Relaxed structures: ScP

In ScP, one Sc atom in 16 was replaced by Y, Zr or Hf. All runs used one cell of 32 atoms, in which the atoms and the lattice relaxed.

Y substituting for Sc in ScP (Fm-3m), 1 in 16, relaxed in r2SCAN (VASP):
{"group": "Im-3m", "cell": {"a": 10.701}, "sites": [["P", "8c", 0.25, 0.25, 0.25], ["P", "12d", 0, 0.25, 0.5], ["P", "12e", 0, 0, 0.2559], ["Sc", "6b", 0, 0, 0.5], ["Sc", "24h", 0, 0.2508, 0.2508], ["Y", "2a", 0, 0, 0]]}

Y substituting for Sc in ScP (Fm-3m), 1 in 16, relaxed in PBEsol (VASP):
{"group": "Im-3m", "cell": {"a": 10.555}, "sites": [["P", "8c", 0.25, 0.25, 0.25], ["P", "12d", 0, 0.25, 0.5], ["P", "12e", 0, 0, 0.2559], ["Sc", "6b", 0, 0, 0.5], ["Sc", "24h", 0, 0.2507, 0.2507], ["Y", "2a", 0, 0, 0]]}

Zr substituting for Sc in ScP (Fm-3m), 1 in 16, relaxed in r2SCAN (VASP):
{"group": "Im-3m", "cell": {"a": 10.638}, "sites": [["P", "8c", 0.25, 0.25, 0.25], ["P", "12d", 0, 0.25, 0.5], ["P", "12e", 0, 0, 0.2493], ["Sc", "6b", 0, 0, 0.5], ["Sc", "24h", 0, 0.2505, 0.2505], ["Zr", "2a", 0, 0, 0]]}

Zr substituting for Sc in ScP (Fm-3m), 1 in 16, relaxed in PBEsol (VASP):
{"group": "Im-3m", "cell": {"a": 10.503}, "sites": [["P", "8c", 0.25, 0.25, 0.25], ["P", "12d", 0, 0.25, 0.5], ["P", "12e", 0, 0, 0.2499], ["Sc", "6b", 0, 0, 0.5], ["Sc", "24h", 0, 0.2504, 0.2504], ["Zr", "2a", 0, 0, 0]]}

Hf substituting for Sc in ScP (Fm-3m), 1 in 16, relaxed in r2SCAN (VASP):
{"group": "Im-3m", "cell": {"a": 10.629}, "sites": [["Hf", "2a", 0, 0, 0], ["P", "8c", 0.25, 0.25, 0.25], ["P", "12d", 0, 0.25, 0.5], ["P", "12e", 0, 0, 0.2475], ["Sc", "6b", 0, 0, 0.5], ["Sc", "24h", 0, 0.2504, 0.2504]]}

Hf substituting for Sc in ScP (Fm-3m), 1 in 16, relaxed in PBEsol (VASP):
{"group": "Im-3m", "cell": {"a": 10.496}, "sites": [["Hf", "2a", 0, 0, 0], ["P", "8c", 0.25, 0.25, 0.25], ["P", "12d", 0, 0.25, 0.5], ["P", "12e", 0, 0, 0.2485], ["Sc", "6b", 0, 0, 0.5], ["Sc", "24h", 0, 0.2503, 0.2503]]}
